CrFeTe2 (Pmmn)

CrFeTe2 was derived from CrTe (P63/mmc) by making a 2 + 2 superlattice of Cr and Fe (10-10) planes.

VASP relaxed the cell in PBEsol, with PBE PAW potentials (Cr_pv, Fe, Te), a 500 eV cutoff, Gaussian smearing of 0.1 eV. A copy was also relaxed with the machine-learned potential SevenNet-l3i5.

Computing times, on virtual CPUs of a shared server
Method | k-points | One run
PBEsol (VASP) | 8×5×2 | 5.7 min on 16 CPUs
SevenNet-l3i5 | n/a | 1 s on 1 CPU
One run is the wall time to compute the 16-atom cell from scratch, at fixed geometry with those k-points, plus any analysis of its bands, orbitals and charges, which differs between methods.

The density of states is a broadened average over interpolated bands, and can be 20% or more from the value at the Fermi level itself. Bulk CrFeTe2 (2 + 2 superlattice) was computed with parallel spins. At its relaxed geometry under PBEsol, one antiparallel start ends about 25 meV per magnetic atom higher, and no other order was tried.

Formation energy (eV/atom): PBEsol gives 0.084, SevenNet-l3i5 gives 0.013
Spin moment per atom (μB): PBEsol gives 1.26
Volume per atom (Å³): PBEsol gives 19.16, SevenNet-l3i5 gives 21.34
Bulk modulus (GPa): SevenNet-l3i5 gives 64
Density of states within 0.4 eV of E_F (states/eV per atom): PBEsol gives 1.04

It has no band gap in PBEsol, and the states at the Fermi level are mainly Fe d and Cr d.

At 0 K, SevenNet-l3i5 finds no imaginary vibration in a supercell of 64 atoms. In PBEsol it is unstable against its elements.

The crystal is orthorhombic, Pmmn (No. 59, origin choice 1), with a = 4.038 Å, b = 5.457 Å, c = 13.909 Å. Its sites are Fe 4e (0, 0.261, 0.8780); Cr 4e (0, 0.250, 0.3718); Te 2b (0, 1/2, 0.0430), 2b (1/2, 0, 0.4577), 2a (0, 0, 0.7158), 2a (0, 0, 0.2000).